Relaxed structures: Mg2ZnCdO4

A uniaxial stress strained Mg2ZnCdO4 along [110]. Positive strain is tensile. Indices refer to the conventional cell of the ordered crystal (P-4m2). The atoms and the rest of the lattice relaxed, so that the only stress is the imposed one.

Mg2ZnCdO4 (P-4m2), relaxed in PBEsol (VASP):
{"group": "P-4m2", "cell": {"a": 3.32, "c": 9.328}, "sites": [["Cd", "1b", 0.5, 0.5, 0], ["Mg", "2e", 0, 0, 0.2679], ["O", "2g", 0, 0.5, 0.1529], ["O", "2g", 0, 0.5, 0.6171], ["Zn", "1c", 0.5, 0.5, 0.5]]}

Mg2ZnCdO4 (P-4m2), -2% uniaxial strain along [110], relaxed in PBEsol (VASP):
{"group": "C222", "cell": {"a": 4.601, "b": 4.731, "c": 9.421}, "sites": [["Cd", "2c", 0, 0.5, 0.5], ["Mg", "4i", 0, 0, 0.2325], ["O", "4k", 0.25, 0.25, 0.1173], ["O", "4k", 0.25, 0.25, 0.6525], ["Zn", "2b", 0, 0.5, 0]]}

Mg2ZnCdO4 (P-4m2), -1% uniaxial strain along [110], relaxed in PBEsol (VASP):
{"group": "C222", "cell": {"a": 4.648, "b": 4.713, "c": 9.373}, "sites": [["Cd", "2c", 0, 0.5, 0.5], ["Mg", "4i", 0, 0, 0.2323], ["O", "4k", 0.25, 0.25, 0.1172], ["O", "4k", 0.25, 0.25, 0.6527], ["Zn", "2b", 0, 0.5, 0]]}

Mg2ZnCdO4 (P-4m2), +1% uniaxial strain along [110], relaxed in PBEsol (VASP):
{"group": "C222", "cell": {"a": 4.679, "b": 4.742, "c": 9.279}, "sites": [["Cd", "2b", 0, 0.5, 0], ["Mg", "4i", 0, 0, 0.2681], ["O", "4k", 0.25, 0.25, 0.383], ["O", "4k", 0.25, 0.25, 0.8469], ["Zn", "2c", 0, 0.5, 0.5]]}

Mg2ZnCdO4 (P-4m2), +2% uniaxial strain along [110], relaxed in PBEsol (VASP):
{"group": "C222", "cell": {"a": 4.664, "b": 4.789, "c": 9.229}, "sites": [["Cd", "2b", 0, 0.5, 0], ["Mg", "4i", 0, 0, 0.2683], ["O", "4k", 0.25, 0.25, 0.3832], ["O", "4k", 0.25, 0.25, 0.8467], ["Zn", "2c", 0, 0.5, 0.5]]}

Mg2ZnCdO4 (P-4m2), +2% uniaxial strain along [110], other dimensions held, relaxed in PBEsol (VASP):
{"group": "C222", "cell": {"a": 4.695, "b": 4.789, "c": 9.328}, "sites": [["Cd", "2b", 0, 0.5, 0], ["Mg", "4i", 0, 0, 0.268], ["O", "4k", 0.25, 0.25, 0.3831], ["O", "4k", 0.25, 0.25, 0.8471], ["Zn", "2c", 0, 0.5, 0.5]]}
